Orthorhombic LaSb3O9 from first principles

This crystal was built from LaP3O9 (C2221) by replacing P by Sb.

Method
Structure relaxed by PBEsol in the program VASP. Also run on that structure: the hybrid PBE0@PBE (GPAW) and r2SCAN (VASP). Relaxed separately: the machine-learned potential SevenNet-l3i5.

Computing times, on virtual CPUs of a shared Intel Xeon server
Method | k-points | One run
PBEsol (VASP) | 3×3×3 | not given
r2SCAN (VASP) | 3×3×3 | not given
PBE0@PBE (GPAW) | 2×2×2 | 11 min on 8 CPUs
SevenNet-l3i5 | n/a | 1.1 s on 1 CPU
One run is the wall time to compute the 26-atom cell from scratch, at fixed geometry with those k-points, plus any analysis of its bands, orbitals and charges, which differs between methods.

Spin-orbit coupling is left out of the properties listed below, though the crystal holds Sb.

Structure
data_LaSb3O9
_symmetry_space_group_name_H-M 'C2221'
_symmetry_Int_Tables_number 20
_cell_length_a 9.458
_cell_length_b 12.231
_cell_length_c 7.894
_cell_angle_alpha 90
_cell_angle_beta 90
_cell_angle_gamma 90
loop_
_atom_site_label
_atom_site_fract_x
_atom_site_fract_y
_atom_site_fract_z
O1 0.1208 0.3839 0.4199
O2 0.2092 0.374 0.0443
O3 0 0.6107 0.25
O4 0.144 0.0281 0.1917
O5 0.0248 0.8321 0.0464
Sb1 0.0403 0.6817 0.0347
Sb2 0.2539 0 0
La1 0.8941 0 0

La has 8 O at 2.36 to 2.83 Å; Sb has 4 O at 1.85 to 1.96 Å.

Properties
Property | Method and value
Band gap (eV) | PBEsol gives 1.63, PBE0@PBE gives 4.10, r2SCAN gives 2.16
Formation energy (eV/atom) | PBEsol gives −1.579, SevenNet-l3i5 gives −1.535
Volume per atom (Å³) | PBEsol gives 17.56, SevenNet-l3i5 gives 18.45
Harmonic-mean electron mass (m_e) | PBEsol gives 0.500, r2SCAN gives 0.532

In PBEsol the gap is direct; the valence edge is mainly O p; the conduction edge is mainly O p and Sb s.

Experiment
A sample of this composition has been made, with a cell that fits Cmcm (Ok et al., 2004).

Stability
At 0 K, SevenNet-l3i5 finds a vibration that is very soft or unstable.